Crystal record: Hf2NbTi2C5 (R3m)

The starting structure is that of WTi4C5 (R-3m), with W replaced by Nb and half of the Ti replaced by Hf in one ordered arrangement.

How was it computed?
VASP relaxed the cell in PBE, with PBE PAW potentials (C, Ti_sv, Nb_sv, Hf_pv), a 520 eV cutoff, Gaussian smearing of 0.1 eV. A copy was also relaxed with the machine-learned potential PET-OMAD-S.

Computing times, on virtual CPUs of a shared server
Method | k-points | One run
PBE (VASP) | 11×11×11 | 2.2 min on 4 CPUs
r2SCAN (VASP) | 11×11×11 | 2.3 min on 12 CPUs
PET-OMAD-S | n/a | under 1 s on 1 CPU
One run is the wall time to compute the 10-atom cell from scratch, at fixed geometry with those k-points, plus any analysis of its bands, orbitals and charges, which differs between methods.

The density of states is a broadened average over interpolated bands, and can be 20% or more from the value at the Fermi level itself. The formation energy's elemental references include diamond-cubic C.

What does the calculation predict?
Property | PBE | PET-OMAD-S
Formation energy (eV/atom) | −0.872 | −0.897
Bulk modulus (GPa) | n/a | 250
Density of states within 0.4 eV of E_F (states/eV per atom) | 0.22 | n/a

What is known of its stability?
At 0 K, PET-OMAD-S finds no imaginary vibration in a supercell of 40 atoms.

Where are the atoms?
data_Hf2NbTi2C5
_symmetry_space_group_name_H-M 'R3m'
_symmetry_Int_Tables_number 160
_cell_length_a 3.183
_cell_length_b 3.183
_cell_length_c 38.816
_cell_angle_alpha 90
_cell_angle_beta 90
_cell_angle_gamma 120
loop_
_atom_site_label
_atom_site_fract_x
_atom_site_fract_y
_atom_site_fract_z
C1 0 0 0.5978
C2 0 0 0.3983
C3 0 0 0.0013
C4 0 0 0.201
C5 0 0 0.8018
Ti1 0 0 0.6994
Ti2 0 0 0.8998
Nb1 0 0 0.5017
Hf1 0 0 0.0992
Hf2 0 0 0.2996